Relaxed structures: Zr3TiSe8

A uniaxial stress strained Zr3TiSe8 along [010]. Positive strain is tensile. Indices refer to the conventional cell of the ordered crystal (Cmmm). On the tetragonal axes of the simpler crystal in which Ti and Zr aren't told apart, [010] is of the type <110>. The atoms and the rest of the lattice relaxed, so that the only stress is the imposed one.

Zr3TiSe8 (Cmmm), unstable to distortion according to a learned potential, relaxed in SOGGA (VASP):
{"group": "Cmmm", "cell": {"a": 8.924, "b": 8.984, "c": 7.379}, "sites": [["Se", "4i", 0, 0.2919, 0], ["Se", "4j", 0, 0.2966, 0.5], ["Se", "8o", 0.1976, 0, 0.2372], ["Ti", "2a", 0, 0, 0], ["Zr", "2d", 0, 0, 0.5], ["Zr", "4l", 0, 0.5, 0.2462]]}

Zr3TiSe8 (Cmmm), -1.5% uniaxial strain along [010], relaxed in HSE06 (VASP):
{"group": "Cmmm", "cell": {"a": 8.896, "b": 8.957, "c": 7.608}, "sites": [["Se", "4g", 0.2047, 0.5, 0], ["Se", "4h", 0.199, 0.5, 0.5], ["Se", "8n", 0, 0.1936, 0.2375], ["Ti", "2a", 0, 0, 0], ["Zr", "2d", 0, 0, 0.5], ["Zr", "4l", 0, 0.5, 0.245]]}

Zr3TiSe8 (Cmmm), -1.5% uniaxial strain along [010], relaxed in PBEsol (VASP):
{"group": "Cmmm", "cell": {"a": 8.874, "b": 8.925, "c": 7.496}, "sites": [["Se", "4g", 0.2075, 0.5, 0], ["Se", "4h", 0.2019, 0.5, 0.5], ["Se", "8n", 0, 0.1967, 0.2375], ["Ti", "2a", 0, 0, 0], ["Zr", "2d", 0, 0, 0.5], ["Zr", "4l", 0, 0.5, 0.2457]]}

Zr3TiSe8 (Cmmm), -1.5% uniaxial strain along [010], relaxed in r2SCAN (VASP):
{"group": "Cmmm", "cell": {"a": 8.911, "b": 8.973, "c": 7.663}, "sites": [["Se", "4g", 0.2048, 0.5, 0], ["Se", "4h", 0.1994, 0.5, 0.5], ["Se", "8n", 0, 0.1945, 0.2382], ["Ti", "2a", 0, 0, 0], ["Zr", "2d", 0, 0, 0.5], ["Zr", "4l", 0, 0.5, 0.2452]]}

Zr3TiSe8 (Cmmm), -1.5% uniaxial strain along [010], relaxed in SOGGA (VASP):
{"group": "Cmmm", "cell": {"a": 8.85, "b": 8.909, "c": 7.435}, "sites": [["Se", "4g", 0.2085, 0.5, 0], ["Se", "4h", 0.2027, 0.5, 0.5], ["Se", "8n", 0, 0.1974, 0.2373], ["Ti", "2a", 0, 0, 0], ["Zr", "2d", 0, 0, 0.5], ["Zr", "4l", 0, 0.5, 0.2458]]}

Zr3TiSe8 (Cmmm), +1.5% uniaxial strain along [010], relaxed in HSE06 (VASP):
{"group": "Cmmm", "cell": {"a": 8.995, "b": 9.167, "c": 7.497}, "sites": [["Se", "4i", 0, 0.2969, 0], ["Se", "4j", 0, 0.3003, 0.5], ["Se", "8o", 0.1938, 0, 0.2372], ["Ti", "2a", 0, 0, 0], ["Zr", "2d", 0, 0, 0.5], ["Zr", "4l", 0, 0.5, 0.2458]]}

Zr3TiSe8 (Cmmm), +1.5% uniaxial strain along [010], relaxed in PBEsol (VASP):
{"group": "Cmmm", "cell": {"a": 8.961, "b": 9.144, "c": 7.382}, "sites": [["Se", "4i", 0, 0.294, 0], ["Se", "4j", 0, 0.2972, 0.5], ["Se", "8o", 0.1969, 0, 0.2373], ["Ti", "2a", 0, 0, 0], ["Zr", "2d", 0, 0, 0.5], ["Zr", "4l", 0, 0.5, 0.2464]]}

Zr3TiSe8 (Cmmm), +1.5% uniaxial strain along [010], relaxed in r2SCAN (VASP):
{"group": "Cmmm", "cell": {"a": 9.003, "b": 9.182, "c": 7.556}, "sites": [["Se", "4i", 0, 0.2967, 0], ["Se", "4j", 0, 0.2999, 0.5], ["Se", "8o", 0.1946, 0, 0.2379], ["Ti", "2a", 0, 0, 0], ["Zr", "2d", 0, 0, 0.5], ["Zr", "4l", 0, 0.5, 0.246]]}

Zr3TiSe8 (Cmmm), +1.5% uniaxial strain along [010], relaxed in SOGGA (VASP):
{"group": "Cmmm", "cell": {"a": 8.938, "b": 9.12, "c": 7.334}, "sites": [["Se", "4i", 0, 0.2929, 0], ["Se", "4j", 0, 0.2965, 0.5], ["Se", "8o", 0.1976, 0, 0.2371], ["Ti", "2a", 0, 0, 0], ["Zr", "2d", 0, 0, 0.5], ["Zr", "4l", 0, 0.5, 0.2466]]}

Zr3TiSe8 (Cmmm), +3% uniaxial strain along [010], relaxed in HSE06 (VASP):
{"group": "Cmmm", "cell": {"a": 9.01, "b": 9.302, "c": 7.453}, "sites": [["Se", "4i", 0, 0.2982, 0], ["Se", "4j", 0, 0.3005, 0.5], ["Se", "8o", 0.1938, 0, 0.2371], ["Ti", "2a", 0, 0, 0], ["Zr", "2d", 0, 0, 0.5], ["Zr", "4l", 0, 0.5, 0.2462]]}

Zr3TiSe8 (Cmmm), +3% uniaxial strain along [010], relaxed in PBEsol (VASP):
{"group": "Cmmm", "cell": {"a": 8.972, "b": 9.28, "c": 7.342}, "sites": [["Se", "4i", 0, 0.2952, 0], ["Se", "4j", 0, 0.2973, 0.5], ["Se", "8o", 0.1969, 0, 0.2372], ["Ti", "2a", 0, 0, 0], ["Zr", "2d", 0, 0, 0.5], ["Zr", "4l", 0, 0.5, 0.2469]]}

Zr3TiSe8 (Cmmm), +3% uniaxial strain along [010], relaxed in r2SCAN (VASP):
{"group": "Cmmm", "cell": {"a": 9.015, "b": 9.318, "c": 7.515}, "sites": [["Se", "4i", 0, 0.298, 0], ["Se", "4j", 0, 0.3, 0.5], ["Se", "8o", 0.1945, 0, 0.2379], ["Ti", "2a", 0, 0, 0], ["Zr", "2d", 0, 0, 0.5], ["Zr", "4l", 0, 0.5, 0.2464]]}

Zr3TiSe8 (Cmmm), +3% uniaxial strain along [010], relaxed in SOGGA (VASP):
{"group": "Cmmm", "cell": {"a": 8.95, "b": 9.254, "c": 7.296}, "sites": [["Se", "4i", 0, 0.2943, 0], ["Se", "4j", 0, 0.2967, 0.5], ["Se", "8o", 0.1975, 0, 0.2371], ["Ti", "2a", 0, 0, 0], ["Zr", "2d", 0, 0, 0.5], ["Zr", "4l", 0, 0.5, 0.2469]]}

Zr3TiSe8 (Cmmm), +3% uniaxial strain along [010], other dimensions held, relaxed in HSE06 (VASP):
{"group": "Cmmm", "cell": {"a": 8.977, "b": 9.302, "c": 7.549}, "sites": [["Se", "4i", 0, 0.2993, 0], ["Se", "4j", 0, 0.3014, 0.5], ["Se", "8o", 0.1929, 0, 0.237], ["Ti", "2a", 0, 0, 0], ["Zr", "2d", 0, 0, 0.5], ["Zr", "4l", 0, 0.5, 0.2459]]}

Zr3TiSe8 (Cmmm), +3% uniaxial strain along [010], other dimensions held, relaxed in PBEsol (VASP):
{"group": "Cmmm", "cell": {"a": 8.948, "b": 9.28, "c": 7.428}, "sites": [["Se", "4i", 0, 0.2963, 0], ["Se", "4j", 0, 0.2981, 0.5], ["Se", "8o", 0.1961, 0, 0.2371], ["Ti", "2a", 0, 0, 0], ["Zr", "2d", 0, 0, 0.5], ["Zr", "4l", 0, 0.5, 0.2467]]}

Zr3TiSe8 (Cmmm), +3% uniaxial strain along [010], other dimensions held, relaxed in r2SCAN (VASP):
{"group": "Cmmm", "cell": {"a": 8.989, "b": 9.318, "c": 7.605}, "sites": [["Se", "4i", 0, 0.299, 0], ["Se", "4j", 0, 0.3008, 0.5], ["Se", "8o", 0.1937, 0, 0.2378], ["Ti", "2a", 0, 0, 0], ["Zr", "2d", 0, 0, 0.5], ["Zr", "4l", 0, 0.5, 0.2461]]}

Zr3TiSe8 (Cmmm), +3% uniaxial strain along [010], other dimensions held, relaxed in SOGGA (VASP):
{"group": "Cmmm", "cell": {"a": 8.925, "b": 9.254, "c": 7.378}, "sites": [["Se", "4i", 0, 0.2953, 0], ["Se", "4j", 0, 0.2975, 0.5], ["Se", "8o", 0.1967, 0, 0.2369], ["Ti", "2a", 0, 0, 0], ["Zr", "2d", 0, 0, 0.5], ["Zr", "4l", 0, 0.5, 0.2468]]}
